Relaxed structures: Na2MgSe2

A uniaxial stress strained Na2MgSe2 along [001]. Positive strain is tensile. Indices refer to the conventional cell of the ordered crystal (Ibam). The atoms and the rest of the lattice relaxed, so that the only stress is the imposed one.

Na2MgSe2 (Ibam), relaxed in PBEsol+D3(BJ) (GPAW):
{"group": "Ibam", "cell": {"a": 6.892, "b": 11.183, "c": 6.124}, "sites": [["Mg", "4a", 0, 0, 0.25], ["Na", "8j", 0.139, 0.3604, 0.5], ["Se", "8j", 0.2278, 0.1153, 0.5]]}

Na2MgSe2 (Ibam), relaxed in LDA (SIESTA):
{"group": "Ibam", "cell": {"a": 6.963, "b": 11.091, "c": 6.241}, "sites": [["Mg", "4a", 0, 0, 0.25], ["Na", "8j", 0.1357, 0.3605, 0.5], ["Se", "8j", 0.2281, 0.114, 0.5]]}

Na2MgSe2 (Ibam), -2.4% uniaxial strain along [001], relaxed in PBEsol (VASP):
{"group": "Ibam", "cell": {"a": 7.031, "b": 11.424, "c": 6.15}, "sites": [["Mg", "4a", 0, 0, 0.25], ["Na", "8j", 0.1379, 0.3591, 0.5], ["Se", "8j", 0.2254, 0.1136, 0.5]]}

Na2MgSe2 (Ibam), -2.4% uniaxial strain along [001], relaxed in LDA (SIESTA):
{"group": "Ibam", "cell": {"a": 6.981, "b": 11.177, "c": 6.092}, "sites": [["Mg", "4a", 0, 0, 0.25], ["Na", "8j", 0.1367, 0.3606, 0.5], ["Se", "8j", 0.229, 0.1152, 0.5]]}

Na2MgSe2 (Ibam), -1.2% uniaxial strain along [001], relaxed in PBEsol (VASP):
{"group": "Ibam", "cell": {"a": 7.023, "b": 11.377, "c": 6.225}, "sites": [["Mg", "4a", 0, 0, 0.25], ["Na", "8j", 0.1374, 0.3591, 0.5], ["Se", "8j", 0.225, 0.113, 0.5]]}

Na2MgSe2 (Ibam), -1.2% uniaxial strain along [001], relaxed in LDA (SIESTA):
{"group": "Ibam", "cell": {"a": 6.972, "b": 11.132, "c": 6.167}, "sites": [["Mg", "4a", 0, 0, 0.25], ["Na", "8j", 0.1362, 0.3606, 0.5], ["Se", "8j", 0.2286, 0.1146, 0.5]]}

Na2MgSe2 (Ibam), +1.2% uniaxial strain along [001], relaxed in PBEsol (VASP):
{"group": "Ibam", "cell": {"a": 7.009, "b": 11.29, "c": 6.377}, "sites": [["Mg", "4a", 0, 0, 0.25], ["Na", "8j", 0.136, 0.3588, 0.5], ["Se", "8j", 0.2242, 0.1118, 0.5]]}

Na2MgSe2 (Ibam), +1.2% uniaxial strain along [001], relaxed in LDA (SIESTA):
{"group": "Ibam", "cell": {"a": 6.955, "b": 11.051, "c": 6.317}, "sites": [["Mg", "4a", 0, 0, 0.25], ["Na", "8j", 0.1351, 0.3604, 0.5], ["Se", "8j", 0.2276, 0.1134, 0.5]]}

Na2MgSe2 (Ibam), +2.4% uniaxial strain along [001], relaxed in PBEsol (VASP):
{"group": "Ibam", "cell": {"a": 7.003, "b": 11.249, "c": 6.452}, "sites": [["Mg", "4a", 0, 0, 0.25], ["Na", "8j", 0.1351, 0.3586, 0.5], ["Se", "8j", 0.2237, 0.1112, 0.5]]}

Na2MgSe2 (Ibam), +2.4% uniaxial strain along [001], relaxed in PBEsol+D3(BJ) (GPAW):
{"group": "Ibam", "cell": {"a": 6.875, "b": 11.112, "c": 6.271}, "sites": [["Mg", "4a", 0, 0, 0.25], ["Na", "8j", 0.1381, 0.3602, 0.5], ["Se", "8j", 0.2269, 0.1142, 0.5]]}

Na2MgSe2 (Ibam), +2.4% uniaxial strain along [001], relaxed in LDA (SIESTA):
{"group": "Ibam", "cell": {"a": 6.946, "b": 11.016, "c": 6.392}, "sites": [["Mg", "4a", 0, 0, 0.25], ["Na", "8j", 0.1345, 0.3602, 0.5], ["Se", "8j", 0.2271, 0.1128, 0.5]]}

Na2MgSe2 (Ibam), +2.4% uniaxial strain along [001], other dimensions held, relaxed in PBEsol (VASP):
{"group": "Ibam", "cell": {"a": 7.015, "b": 11.333, "c": 6.452}, "sites": [["Mg", "4a", 0, 0, 0.25], ["Na", "8j", 0.1355, 0.3583, 0.5], ["Se", "8j", 0.2232, 0.111, 0.5]]}

Na2MgSe2 (Ibam), +2.4% uniaxial strain along [001], other dimensions held, relaxed in LDA (SIESTA):
{"group": "Ibam", "cell": {"a": 6.964, "b": 11.089, "c": 6.392}, "sites": [["Mg", "4a", 0, 0, 0.25], ["Na", "8j", 0.1347, 0.3599, 0.5], ["Se", "8j", 0.2267, 0.1125, 0.5]]}
